Orthorhombic Hf2TiVO8 from first principles

This crystal was modelled from Hf2TiVO8 (Imm2; itself made from TiO2 by substitution) by rearranging the Ti and Hf atoms into a pattern of space group Pmmn. The last r2SCAN run on this cell left a force of 0.33 eV/Å and a stress of 1.6 GPa, so it isn't at rest in the electronic state that this run found.

How was it computed?
The geometry is from r2SCAN (VASP, 520 eV cutoff) under symmetry constraints. Single-point runs followed with the hybrid HSE06 (VASP). Values from PBEsol (VASP) and the machine-learned potential SevenNet-l3i5 follow a separate relaxation.

Computing times, on virtual CPUs of a shared Intel Xeon server
Method | k-points | One run
r2SCAN (VASP) | 6×5×5 | not given
PBEsol (VASP) | 6×5×5 | not given
HSE06 (VASP) | 3×3×3 | not given
SevenNet-l3i5 | n/a | 1.6 s on 1 CPU
PBEsol+DMFT (w2dynamics) | 6×6×6 | 16 min on 16 CPUs
One run is the wall time to compute the 24-atom cell from scratch, at fixed geometry with those k-points, plus any analysis of its bands, orbitals and charges, which differs between methods. DMFT's k-points and times are for primitive cells, which can have fewer atoms, and one run covers its bands and all the iterations of its loop.

The density of states is a broadened average over interpolated bands, and can be 20% or more from the value at the Fermi level itself. Bulk Hf2TiVO8 (Pmmn order) was computed with parallel spins. At its relaxed geometry under PBEsol, one antiparallel start ends about 50 meV per magnetic atom higher, and no other order was tried.

Where are the atoms?
The crystal is orthorhombic, Pmmn (No. 59, origin choice 1), with a = 6.634 Å, b = 6.642 Å, c = 6.138 Å. Its sites are O 4f (0.300, 0, 0.762), 4e (0, 0.198, 0.985), 4e (0, 0.191, 0.516), 4f (0.307, 0, 0.239); Ti 2b (1/2, 0, 0.002); Hf 2b (0, 1/2, 0.499), 2a (0, 0, 0.248); V 2a (0, 0, 0.758).

What does the calculation predict?
Property | r2SCAN | HSE06 | PBEsol | SevenNet-l3i5
Band gap (eV) | 0.21 | 2.30 | 0.00 | n/a
Formation energy (eV/atom) | −3.402 | n/a | −3.162 | n/a
Spin moment per atom (μB) | 0.08 | 0.08 | 0.08 | n/a
Volume per atom (Å³) | 11.27 | n/a | 11.18 | 11.60
Density of states within 0.4 eV of E_F (states/eV per atom) | n/a | n/a | 0.29 | n/a

The r2SCAN gap is so narrow that the bands may be crossed or inverted. Dynamical mean-field theory (PBEsol+DMFT in w2dynamics; U = 5.8 eV and J = 0.64 eV on V d; a static U of 8 eV on O p) describes the paramagnet at 600 K. Such results depend on U and J, and a gap is typically 0.6 eV off. The paramagnet is an insulator, whose states are 77% V d just below the gap and 81% just above. It has a gap of about 0.4 eV and unscreened d moments of up to 1.0 μB.

What is known of its stability?
At 0 K, SevenNet-l3i5 finds no imaginary vibration at the zone centre.